Relaxed structures: LuTaO4

In LuTaO4, one Lu atom in 4 was replaced by Sc, Cd or Pb. All runs used one cell of 24 atoms, in which the atoms and the lattice relaxed.

LuTaO4 (C2/c), relaxed in r2SCAN (VASP):
{"group": "C2/c", "cell": {"a": 6.933, "b": 10.847, "c": 5.036, "beta": 130.98}, "sites": [["Lu", "4e", 0, 0.1316, 0.25], ["O", "8f", 0.1605, 0.2885, 0.6603], ["O", "8f", 0.2459, 0.4687, 0.2177], ["Ta", "4e", 0, 0.3971, 0.75]]}

Sc substituting for Lu in LuTaO4 (C2/c), 1 in 4, relaxed in r2SCAN (VASP):
24
Lattice="-0.1469 -5.3931 -3.7774 -0.1469 5.3931 -3.7774 6.8926 0 0.0016" pbc="T T T"
O 4.107 -0.328 -6.726
Ta 2.328 1.112 -6.61
O 0.548 -0.328 -6.494
O 2.084 -2.298 -5.098
O 5.533 3.096 -5.028
O 2.474 0.369 -4.804
Lu 4.113 -1.419 -4.722
Ta 0.689 -1.114 -4.713
Lu 0.69 3.974 -4.72
O 5.783 0.327 -4.601
O 6.162 -2.297 -4.412
O 2.718 3.095 -4.344
O 3.877 -3.09 -3.151
O 0.484 2.25 -3.16
O 0.846 -0.339 -2.944
Lu 5.921 -3.969 -2.832
Ta 5.921 1.119 -2.832
Sc 2.475 1.439 -2.832
O 4.103 -0.339 -2.721
O 1.072 -3.09 -2.514
O 4.465 2.25 -2.505
O 6.059 0.327 -1.063
Ta 4.26 -1.114 -0.951
O 2.475 0.369 -0.86

Sc substituting for Lu in LuTaO4 (C2/c), 1 in 4, relaxed in PBEsol (VASP):
24
Lattice="-0.1456 -5.3661 -3.7725 -0.1456 5.3661 -3.7725 6.8425 0 0.0013" pbc="T T T"
O 4.067 -0.321 -6.705
Ta 2.311 1.092 -6.601
O 0.555 -0.321 -6.498
O 2.068 -2.295 -5.099
O 5.493 3.07 -5.022
O 2.442 0.36 -4.785
Lu 4.083 -1.417 -4.717
Ta 0.684 -1.094 -4.706
Lu 0.685 3.949 -4.713
O 5.754 0.317 -4.609
O 6.117 -2.296 -4.407
O 2.7 3.071 -4.332
O 0.484 2.244 -3.159
O 3.849 -3.065 -3.148
O 0.825 -0.329 -2.926
Lu 5.878 -3.946 -2.828
Ta 5.878 1.099 -2.828
Sc 2.457 1.446 -2.829
O 4.089 -0.329 -2.732
O 1.064 -3.065 -2.51
O 4.43 2.244 -2.499
Ta 4.23 -1.094 -0.952
O 6.002 0.317 -1.048
O 2.472 0.36 -0.873

Cd substituting for Lu in LuTaO4 (C2/c), 1 in 4, spin-polarized, relaxed in r2SCAN (VASP):
24
Lattice="-0.1629 -5.436 -3.8054 -0.1629 5.436 -3.8054 6.9757 0 0.0273" pbc="T T T"
O 4.162 -0.344 -6.76
Ta 2.331 1.119 -6.649
O 0.5 -0.344 -6.538
O 5.592 3.134 -5.087
O 2.081 -2.29 -4.985
O 2.47 0.297 -4.9
Ta 0.644 -1.122 -4.754
Lu 0.68 4.015 -4.768
Lu 4.145 -1.421 -4.725
O 5.813 0.351 -4.625
O 2.743 3.146 -4.508
O 6.208 -2.302 -4.378
O 3.922 -3.148 -3.175
O 0.376 2.343 -3.202
O 0.742 -0.359 -2.982
Lu 5.982 -4.013 -2.83
Ta 5.982 1.11 -2.83
Cd 2.494 1.463 -2.844
O 4.246 -0.359 -2.706
O 1.065 -3.148 -2.513
O 4.611 2.343 -2.486
O 6.15 0.351 -1.035
Ta 4.344 -1.122 -0.934
O 2.517 0.297 -0.787

Cd substituting for Lu in LuTaO4 (C2/c), 1 in 4, spin-polarized, relaxed in PBEsol (VASP):
24
Lattice="-0.1617 -5.4124 -3.7949 -0.1617 5.4124 -3.7949 6.9304 0 0.0269" pbc="T T T"
O 4.118 -0.331 -6.728
Ta 2.316 1.097 -6.631
O 0.514 -0.331 -6.534
O 5.557 3.11 -5.074
O 2.069 -2.287 -4.972
O 2.442 0.289 -4.867
Lu 0.675 3.992 -4.755
Lu 4.118 -1.421 -4.712
Ta 0.638 -1.104 -4.742
O 5.789 0.34 -4.626
O 2.725 3.125 -4.495
O 6.167 -2.303 -4.366
O 3.896 -3.127 -3.167
O 0.373 2.343 -3.197
O 0.721 -0.354 -2.962
Lu 5.943 -3.99 -2.823
Ta 5.943 1.094 -2.823
Cd 2.478 1.473 -2.836
O 4.235 -0.354 -2.71
O 1.059 -3.127 -2.505
O 4.582 2.343 -2.476
O 6.097 0.34 -1.019
Ta 4.317 -1.104 -0.93
O 2.513 0.289 -0.805

Pb substituting for Lu in LuTaO4 (C2/c), 1 in 4, relaxed in r2SCAN (VASP):
24
Lattice="-0.1683 -5.4863 -3.8316 -0.1683 5.4863 -3.8316 6.968 0 0.0376" pbc="T T T"
O 4.155 -0.361 -6.796
Ta 2.318 1.13 -6.691
O 0.482 -0.361 -6.586
O 5.564 3.175 -5.11
O 2.08 -2.271 -5.037
O 2.469 0.308 -4.933
Lu 4.16 -1.439 -4.76
Ta 0.63 -1.118 -4.799
Lu 0.645 4.047 -4.791
O 5.803 0.358 -4.653
O 2.725 3.215 -4.514
O 6.209 -2.312 -4.403
O 3.908 -3.198 -3.212
O 0.36 2.344 -3.22
O 0.715 -0.369 -2.999
Pb 2.487 1.493 -2.86
Lu 5.971 -4.043 -2.841
Ta 5.971 1.074 -2.841
O 4.259 -0.369 -2.721
O 1.066 -3.198 -2.507
O 4.613 2.344 -2.5
O 6.139 0.358 -1.028
Ta 4.344 -1.118 -0.921
O 2.505 0.308 -0.786

Pb substituting for Lu in LuTaO4 (C2/c), 1 in 4, relaxed in PBEsol (VASP):
24
Lattice="-0.1679 -5.4604 -3.8265 -0.1679 5.4604 -3.8265 6.9206 0 0.0389" pbc="T T T"
O 4.11 -0.349 -6.771
Ta 2.301 1.107 -6.682
O 0.493 -0.349 -6.593
O 5.526 3.154 -5.108
O 2.063 -2.269 -5.029
O 2.437 0.296 -4.912
Ta 0.623 -1.096 -4.794
Lu 0.644 4.019 -4.79
Lu 4.127 -1.442 -4.747
O 5.777 0.349 -4.659
O 2.708 3.191 -4.508
O 6.165 -2.307 -4.39
O 3.88 -3.177 -3.213
O 0.355 2.344 -3.218
O 0.7 -0.361 -2.983
Pb 2.469 1.494 -2.855
Lu 5.93 -4.015 -2.836
Ta 5.93 1.056 -2.836
O 4.238 -0.361 -2.728
O 1.059 -3.177 -2.498
O 4.584 2.344 -2.493
O 6.082 0.349 -1.013
Ta 4.316 -1.096 -0.916
O 2.501 0.296 -0.798
